Relaxed structures: Ta6In5

In Ta6In5, one In atom in 20 (next to 9 Ta) was replaced by Ag or Pb. All runs used one cell of 44 atoms, in which the atoms and the lattice relaxed.

Ag substituting for In (next to 9 Ta) in Ta6In5 (P63/mmc), 1 in 20, relaxed in PBE:
{"group": "P-6m2", "cell": {"a": 9.447, "c": 11.413}, "sites": [["Ag", "1e", "2/3", "1/3", 0], ["In", "1f", "2/3", "1/3", 0.5], ["In", "2g", 0, 0, 0.124], ["In", "2g", 0, 0, 0.3748], ["In", "2h", "1/3", "2/3", 0.2492], ["In", "3j", 0.202, 0.404, 0], ["In", "3k", 0.2029, 0.4057, 0.5], ["In", "6n", 0.4069, 0.2034, 0.2498], ["Ta", "3j", 0.3242, 0.1621, 0], ["Ta", "3k", 0.3186, 0.1593, 0.5], ["Ta", "6n", 0.0002, 0.5001, 0.3753], ["Ta", "6n", 0.1593, 0.3186, 0.2504], ["Ta", "6n", 0.5007, 0.0013, 0.1245]]}

Pb substituting for In (next to 9 Ta) in Ta6In5 (P63/mmc), 1 in 20, relaxed in PBE:
{"group": "P-6m2", "cell": {"a": 9.47, "c": 11.409}, "sites": [["In", "1f", "2/3", "1/3", 0.5], ["In", "2g", 0, 0, 0.1255], ["In", "2g", 0, 0, 0.3751], ["In", "2h", "1/3", "2/3", 0.251], ["In", "3j", 0.2042, 0.4084, 0], ["In", "3k", 0.2034, 0.4067, 0.5], ["In", "6n", 0.4051, 0.2025, 0.2506], ["Pb", "1e", "2/3", "1/3", 0], ["Ta", "3j", 0.3161, 0.1581, 0], ["Ta", "3k", 0.3188, 0.1594, 0.5], ["Ta", "6n", 0.001, 0.5005, 0.1261], ["Ta", "6n", 0.1596, 0.3192, 0.2495], ["Ta", "6n", 0.5002, 0.0003, 0.375]]}
